Relaxed structures: In3Al3P2Sb4

One point defect at a time was put into In3Al3P2Sb4: P-on-Al antisite (site 1 of 3); Sb vacancy (site 3 of 4). The perfect cell has 24 atoms. Its lattice was held, and the atoms relaxed.

In3Al3P2Sb4 (P1), relaxed in r2SCAN:
24
Lattice="0 8.6305 0 2.5086 -4.3152 -7.0726 -8.8143 -2.1576 -7.0847" pbc="T T T"
Al -6.247 -2.158 -13.961
Al -6.247 2.157 -13.961
P -5.935 -4.316 -12.726
P -5.935 0 -12.726
Al -7.364 -4.316 -10.748
Al -7.364 0 -10.748
Sb -3.002 -2.158 -10.243
Sb -3.002 2.158 -10.243
Sb -7.124 -2.158 -9.118
Sb -7.124 2.157 -9.118
Al -4.642 -2.158 -8.128
Al -4.642 2.158 -8.128
Sb 0.109 0.001 -7.815
Sb 0.109 4.316 -7.815
P -4.349 0 -6.918
P -4.349 4.315 -6.918
In -1.957 0 -5.974
In -1.957 4.315 -5.974
In -5.973 0 -4.876
In -5.973 4.315 -4.876
Sb -1.111 -2.158 -4.473
Sb -1.111 2.158 -4.473
In -2.835 2.159 -2.36
In -2.835 6.474 -2.36

In3Al3P2Sb4 (P1), relaxed in PBEsol:
24
Lattice="0 8.6016 0 2.5004 -4.3008 -7.0351 -8.7698 -2.1504 -7.0415" pbc="T T T"
Al -6.204 -2.151 -13.871
Al -6.204 2.15 -13.871
P -5.892 -4.301 -12.657
P -5.892 -0.001 -12.657
Al -7.314 -4.301 -10.69
Al -7.314 -0.001 -10.69
Sb -2.975 -2.151 -10.178
Sb -2.975 2.15 -10.178
Sb -7.097 -2.151 -9.067
Sb -7.097 2.15 -9.067
Al -4.622 -2.15 -8.077
Al -4.622 2.15 -8.077
Sb 0.109 0.002 -7.762
Sb 0.109 4.302 -7.762
P -4.341 0 -6.877
P -4.341 4.301 -6.877
In -1.966 0 -5.947
In -1.966 4.3 -5.947
In -5.942 0 -4.84
In -5.942 4.3 -4.84
Sb -1.097 -2.151 -4.464
Sb -1.097 2.15 -4.464
In -2.806 2.152 -2.351
In -2.806 6.453 -2.351

A neutral P-on-Al antisite (site 1 of 3) in In3Al3P2Sb4 (P1), 24-atom cell, relaxed in r2SCAN:
24
Lattice="0 8.6305 0 2.5086 -4.3152 -7.0726 -8.8143 -2.1576 -7.0847" pbc="T T T"
Al -6.255 -2.165 -13.954
P -6.179 -6.306 -13.894
P -5.99 -4.253 -12.772
P -5.917 -0.236 -12.65
Al -7.403 -4.315 -10.764
Al -7.336 -0.047 -10.771
Sb -2.991 2.144 -10.251
Sb -3.023 -2.22 -10.214
Sb -7.146 2.143 -9.154
Sb -7.155 -2.145 -9.12
Al -4.664 2.162 -8.155
Al -4.671 -2.179 -8.097
Sb 0.254 -4.217 -7.784
Sb 0.098 0.032 -7.83
P -4.388 0 -6.932
P -4.323 4.295 -6.905
In -1.992 0.012 -6.015
In -1.91 4.317 -5.96
In -6.022 -0.028 -4.898
In -5.976 4.251 -4.861
Sb -1.136 -2.123 -4.483
Sb -1.094 2.133 -4.493
In -2.836 2.205 -2.393
In -2.805 6.542 -2.328

A neutral P-on-Al antisite (site 1 of 3) in In3Al3P2Sb4 (P1), 24-atom cell, relaxed in PBEsol:
24
Lattice="0 8.6016 0 2.5004 -4.3008 -7.0351 -8.7698 -2.1504 -7.0415" pbc="T T T"
Al -6.222 -2.143 -13.85
P -6.123 2.215 -13.81
P -5.951 -4.242 -12.696
P -5.889 -0.116 -12.64
Al -7.336 -4.294 -10.715
Al -7.29 -0.027 -10.71
Sb -2.993 -2.192 -10.161
Sb -2.973 2.16 -10.194
Sb -7.116 -2.152 -9.08
Sb -7.129 2.149 -9.089
Al -4.642 -2.166 -8.055
Al -4.646 2.161 -8.108
Sb 0.097 0.026 -7.78
Sb 0.253 4.325 -7.705
P -4.383 0.007 -6.896
P -4.3 4.286 -6.869
In -2.004 0.016 -5.993
In -1.917 4.284 -5.896
In -6.004 -0.006 -4.868
In -5.938 4.268 -4.835
Sb -1.109 -2.108 -4.487
Sb -1.09 2.104 -4.449
In -2.803 2.152 -2.33
In -2.784 6.495 -2.346

A neutral Sb vacancy (site 3 of 4) in In3Al3P2Sb4 (P1), 24-atom cell, relaxed in r2SCAN:
23
Lattice="0 8.6305 0 2.5086 -4.3152 -7.0726 -8.8143 -2.1576 -7.0847" pbc="T T T"
Al -6.289 2.132 -14.059
P -6.019 -4.349 -12.774
P -5.886 0.037 -12.768
Al -7.288 0.01 -10.761
Al -7.417 -4.321 -10.725
Sb -3.022 -2.144 -10.478
In -1.57 2.105 -9.206
Sb -7.044 -2.151 -9.128
Sb -6.849 2.159 -9.142
Al -4.499 -2.153 -8.224
Al -4.332 2.153 -8.031
Sb 0.026 4.205 -7.969
Sb 0.119 0.087 -7.911
Al -8.642 2.18 -6.959
P -4.181 -0.059 -6.919
P -4.185 4.377 -6.938
In -1.803 -0.152 -5.853
In -1.826 4.481 -5.887
In -5.948 -0.379 -4.94
In -5.878 4.713 -4.929
Sb -1.053 2.18 -4.472
Sb -1.377 6.455 -3.969
In -2.903 2.17 -2.398

A neutral Sb vacancy (site 3 of 4) in In3Al3P2Sb4 (P1), 24-atom cell, relaxed in PBEsol:
23
Lattice="0 8.6016 0 2.5004 -4.3008 -7.0351 -8.7698 -2.1504 -7.0415" pbc="T T T"
Al -6.247 2.116 -13.965
Al -6.137 -2.102 -13.947
P -5.982 -4.319 -12.702
P -5.786 0.044 -12.66
Al -7.388 -4.296 -10.672
Al -7.226 0.016 -10.69
Sb -2.915 -2.157 -10.275
In -1.863 2.053 -9.567
Sb -7.007 -2.142 -9.065
Sb -6.861 2.168 -9.071
Al -4.497 -2.138 -8.107
Sb 0.09 0.295 -7.971
Al -4.376 2.163 -7.955
Sb 0.043 3.969 -8.024
P -4.138 4.358 -6.857
P -4.167 -0.032 -6.836
In -1.753 -0.148 -5.877
In -1.74 4.458 -5.913
In -5.909 -0.23 -4.845
In -5.77 4.527 -4.821
Sb -1.034 2.172 -4.418
Sb -1.392 6.436 -3.937
In -2.766 2.143 -2.237
